Relaxed structures: Al2O3

In Al2O3, one O atom in 24 was replaced by F, P or Cl. All runs used one cell of 40 atoms, in which the atoms and the lattice relaxed.

F substituting for O in Al2O3 (R-3), 1 in 24, relaxed in PBEsol (VASP):
40
Lattice="4.8424 -2.7811 4.4948 0.0128 5.6552 4.5386 -4.8465 -2.7984 4.4885" pbc="T T T"
Al -2.419 -1.391 2.254
Al 2.407 -1.385 2.252
Al 0.01 2.807 2.28
O 0.928 -1.434 3.503
O -1.731 -0.07 3.493
O 0.805 1.583 3.509
Al 0.001 0.043 4.113
Al -4.832 -2.799 4.489
Al 2.41 1.422 4.53
Al -0.03 -2.72 4.572
Al -2.455 -1.379 4.858
Al 2.432 -1.373 4.868
Al 0.018 2.832 4.905
O -3.206 -2.944 5.495
O 1.63 -2.937 5.475
O -0.742 -1.306 5.534
O 4.161 -1.295 5.516
O -3.374 0.084 5.508
O 1.452 0.058 5.519
O -0.786 1.271 5.52
O 1.754 2.94 5.532
O -0.929 4.296 5.542
Al -0.055 -0.066 6.724
F 0.824 1.491 7.812
O 0.947 -4.224 7.982
O -1.737 -2.861 7.994
O 0.77 -1.187 8.02
O -1.429 0.009 8.029
O 3.38 -0.003 8.015
O -4.141 1.356 8.007
O -1.611 3.009 8.024
O 3.235 3.026 8.023
Al -0.007 -2.778 8.636
Al -2.407 1.457 8.643
Al 2.511 1.472 8.687
Al 2.424 -1.35 8.994
Al -0.046 -0.027 9.495
O -0.824 -1.549 10.046
O 1.712 0.19 9.97
O -0.899 1.513 10.01

P substituting for O in Al2O3 (R-3), 1 in 24, spin-polarized, relaxed in PBEsol (VASP):
40
Lattice="4.8935 -2.7138 4.5461 0.0584 5.7195 4.6648 -4.8512 -2.7566 4.474" pbc="T T T"
Al 2.455 -1.321 2.321
O 0.994 -1.33 3.538
O -1.704 -0.041 3.505
O 0.864 1.647 3.572
Al 0.034 0.107 4.138
Al -4.809 -2.742 4.521
Al 2.459 1.466 4.623
Al 0.02 -2.699 4.692
Al -2.443 -1.336 4.843
Al 2.499 -1.316 4.932
Al 0.053 2.856 4.972
O -3.211 -2.887 5.535
O -3.351 0.127 5.54
O 1.482 0.081 5.512
O -0.813 1.268 5.483
O 1.693 -2.81 5.64
O -0.747 -1.295 5.578
O 4.222 -1.2 5.634
O 1.777 2.996 5.65
O -0.876 4.327 5.669
Al 2.451 -4.075 6.806
Al -0.085 -0.07 6.76
Al -4.786 0.113 6.822
P 0.857 1.737 7.682
O 0.982 -4.092 8.065
O -1.659 -2.737 8.053
O 0.817 -1.137 8.086
O -1.466 0.068 8.129
O -4.09 1.472 8.12
O 3.531 0.108 8.151
O -1.655 3.144 8.183
O 3.395 3.219 8.269
Al 0.039 -2.673 8.761
Al -2.363 1.561 8.784
Al 2.701 1.602 8.847
Al 2.48 -1.234 9.048
Al 0.02 0.142 9.493
O -0.74 -1.399 10.131
O 1.774 0.301 10.085
O -0.903 1.597 10.199

Cl substituting for O in Al2O3 (R-3), 1 in 24, relaxed in PBEsol (VASP):
40
Lattice="4.88 -2.7454 4.5548 0.0481 5.7454 4.6606 -4.8609 -2.7902 4.5065" pbc="T T T"
Al -2.421 -1.379 2.306
Al 0.03 2.87 2.337
O -1.72 -0.046 3.542
O 0.955 -1.372 3.584
O 0.844 1.653 3.572
Al 0.025 0.11 4.152
Al -4.83 -2.782 4.529
Al 2.452 1.479 4.6
Al -0.032 -2.674 4.708
Al -2.476 -1.356 4.902
Al 2.465 -1.33 4.933
Al 0.063 2.885 4.967
O -3.217 -2.932 5.546
O -0.785 1.284 5.541
O 1.668 -2.907 5.567
O -0.789 -1.316 5.634
O 4.198 -1.237 5.612
O -3.382 0.122 5.561
O 1.452 0.08 5.572
O 1.817 3.037 5.591
O -0.869 4.349 5.694
Al -2.416 -4.135 6.799
Al -0.098 -0.127 6.789
Cl 0.853 1.74 7.683
O 0.976 -4.159 8.09
O -1.707 -2.802 8.084
O 0.796 -1.136 8.127
O -1.409 0.079 8.14
O -4.124 1.454 8.126
O 3.462 0.107 8.168
O -1.6 3.13 8.214
O 3.319 3.162 8.238
Al 0.017 -2.721 8.767
Al -2.385 1.542 8.783
Al 2.666 1.578 8.945
Al 2.468 -1.27 9.105
Al -0.004 0.055 9.619
O 1.763 0.29 10.1
O -0.801 -1.473 10.163
O -0.857 1.598 10.168
